Relaxed structures: In2CuSn

In In2CuSn at 0.5 GPa, every In atom was replaced by Al or Bi. Each began in the structure of In2CuSn, and the atoms and the lattice relaxed at 0.5 GPa within its symmetry.

In2CuSn (C2/m), at 0.5 GPa, relaxed in PBEsol (VASP):
{"group": "C2/m", "cell": {"a": 5.715, "b": 3.329, "c": 9.501, "beta": 105.93}, "sites": [["Cu", "2d", 0, 0.5, 0.5], ["In", "4i", 0.0746, 0, 0.2925], ["Sn", "2b", 0, 0.5, 0]]}

In2CuSn (C2/m), at 0.5 GPa, relaxed in TPSS (VASP):
{"group": "C2/m", "cell": {"a": 5.692, "b": 3.352, "c": 9.626, "beta": 105.65}, "sites": [["Cu", "2d", 0, 0.5, 0.5], ["In", "4i", 0.072, 0, 0.2913], ["Sn", "2b", 0, 0.5, 0]]}

In2CuSn (C2/m), at 0.5 GPa, relaxed in PBE (CP2K):
{"group": "C2/m", "cell": {"a": 5.93, "b": 3.417, "c": 9.689, "beta": 106.23}, "sites": [["Cu", "2d", 0, 0.5, 0.5], ["In", "4i", 0.0763, 0, 0.2936], ["Sn", "2b", 0, 0.5, 0]]}

Al2CuSn (C2/m), at 0.5 GPa, relaxed in PBEsol (VASP):
{"group": "C2/m", "cell": {"a": 5.425, "b": 3.16, "c": 8.408, "beta": 101.21}, "sites": [["Al", "4i", 0.2294, 0.5, 0.709], ["Cu", "2c", 0, 0, 0.5], ["Sn", "2b", 0, 0.5, 0]]}

Al2CuSn (C2/m), at 0.5 GPa, relaxed in TPSS (VASP):
{"group": "C2/m", "cell": {"a": 5.444, "b": 3.108, "c": 8.509, "beta": 97.92}, "sites": [["Al", "4i", 0.216, 0.5, 0.7091], ["Cu", "2c", 0, 0, 0.5], ["Sn", "2b", 0, 0.5, 0]]}

Al2CuSn (C2/m), at 0.5 GPa, relaxed in PBE (CP2K):
{"group": "C2/m", "cell": {"a": 5.529, "b": 3.244, "c": 8.509, "beta": 101.6}, "sites": [["Al", "4i", 0.2302, 0.5, 0.7083], ["Cu", "2c", 0, 0, 0.5], ["Sn", "2b", 0, 0.5, 0]]}

Bi2CuSn (C2/m), at 0.5 GPa, relaxed in PBEsol (VASP) (doubtful):
{"group": "C2/m", "cell": {"a": 5.6, "b": 4.096, "c": 8.947, "beta": 104.92}, "sites": [["Bi", "4i", 0.0385, 0, 0.2969], ["Cu", "2d", 0, 0.5, 0.5], ["Sn", "2b", 0, 0.5, 0]]}

Bi2CuSn (C2/m), at 0.5 GPa, relaxed in TPSS (VASP):
{"group": "C2/m", "cell": {"a": 5.409, "b": 4.167, "c": 9.124, "beta": 100.61}, "sites": [["Bi", "4i", 0.0292, 0, 0.2966], ["Cu", "2d", 0, 0.5, 0.5], ["Sn", "2b", 0, 0.5, 0]]}

Bi2CuSn (C2/m), at 0.5 GPa, relaxed in PBE (CP2K):
{"group": "C2/m", "cell": {"a": 5.83, "b": 4.207, "c": 9.137, "beta": 106.58}, "sites": [["Bi", "4i", 0.0338, 0, 0.297], ["Cu", "2d", 0, 0.5, 0.5], ["Sn", "2b", 0, 0.5, 0]]}
